Relaxed structures: SrCd2P2

In SrCd2P2, every P atom was replaced by As or Sb. Each began in the structure of SrCd2P2, and the atoms and the lattice relaxed within its symmetry.

SrCd2As2 (P-3m1), held on the lattice of SrCd2P2, relaxed in PBEsol (VASP):
{"group": "P-3m1", "cell": {"a": 4.315, "c": 7.189}, "sites": [["As", "2d", "1/3", "2/3", 0.2442], ["Cd", "2d", "1/3", "2/3", 0.6308], ["Sr", "1a", 0, 0, 0]]}
